Orthorhombic CaCu3Zn2 from first principles

The starting structure is that of CaCu5 (P6/mmm), with 2/5 of the Cu replaced by Zn in one ordered arrangement.

Method
Quantum ESPRESSO relaxed the cell in PBE, with GBRV 1.5 ultrasoft PBE pseudopotentials, cutoffs of 45 Ry for the orbitals and 360 Ry for the density, and Gaussian smearing of 0.1 eV. A copy was also relaxed with the machine-learned potential PET-MAD-S 1.6.

Computing times, on virtual CPUs of a shared server
Method | k-points | One run
PBE (Quantum ESPRESSO) | 9×9×10 | 3.2 min on 8 CPUs
PET-MAD-S 1.6 | n/a | under 1 s on 1 CPU
One run is the wall time to compute the 6-atom cell from scratch, at fixed geometry with those k-points, plus any analysis of its bands, orbitals and charges, which differs between methods.

The density of states is a broadened average over interpolated bands, and can be 20% or more from the value at the Fermi level itself. The k-mesh alone can make changes of about 3% in the density of states, so its trend here is hardly resolved.

Structure
The crystal is orthorhombic (Cmmm). Its primitive cell in POSCAR format:
CaCu3Zn2
1.0
0 -2.6269 -4.4549
0 -2.6269 4.4549
-4.1298 0 0
Ca Cu Zn
1 3 2
Direct
0 0 0
0.3373 0.6627 0
0.6627 0.3373 0
0.5 0.5 0.5
0 0.5 0.5
0.5 0 0.5

Stability
At 0 K, PET-MAD-S 1.6 finds no imaginary vibration in a supercell of 48 atoms.

Properties
Property | PBE | PET-MAD-S 1.6
Formation energy (eV/atom) | −0.199 | −0.225
Volume per atom (Å³) | 16.11 | 15.55
Bulk modulus (GPa) | n/a | 83
Density of states at E_F (states/eV per atom) | 0.45 | n/a

It has no band gap in PBE.